Relaxed structures: MnPd2Ga

In MnPd2Ga, every Ga atom was replaced by Al, In or Sn. Each began in the structure of MnPd2Ga, and the atoms and the lattice relaxed within its symmetry.

MnPd2Ga (I4/mmm), spin-polarized, relaxed in LDA (GPAW):
{"group": "I4/mmm", "cell": {"a": 3.914, "c": 7.111}, "sites": [["Ga", "2b", 0, 0, 0.5], ["Mn", "2a", 0, 0, 0], ["Pd", "4d", 0, 0.5, 0.25]]}

MnPd2In (I4/mmm), spin-polarized, relaxed in LDA (GPAW):
{"group": "I4/mmm", "cell": {"a": 4.029, "c": 7.374}, "sites": [["In", "2b", 0, 0, 0.5], ["Mn", "2a", 0, 0, 0], ["Pd", "4d", 0, 0.5, 0.25]]}

MnPd2Sn (Fm-3m), spin-polarized, relaxed in PBEsol (VASP):
{"group": "Fm-3m", "cell": {"a": 6.321}, "sites": [["Mn", "4a", 0, 0, 0], ["Pd", "8c", 0.25, 0.25, 0.25], ["Sn", "4b", 0, 0, 0.5]]}

MnPd2Al (I4/mmm), held on the lattice of MnPd2Ga, spin-polarized, relaxed in PBEsol (VASP):
{"group": "I4/mmm", "cell": {"a": 3.954, "c": 7.193}, "sites": [["Al", "2b", 0, 0, 0.5], ["Mn", "2a", 0, 0, 0], ["Pd", "4d", 0, 0.5, 0.25]]}

MnPd2Al (I4/mmm), held on the lattice of MnPd2Ga, spin-polarized, relaxed in r2SCAN (GPAW):
{"group": "I4/mmm", "cell": {"a": 4.044, "c": 7.149}, "sites": [["Al", "2b", 0, 0, 0.5], ["Mn", "2a", 0, 0, 0], ["Pd", "4d", 0, 0.5, 0.25]]}
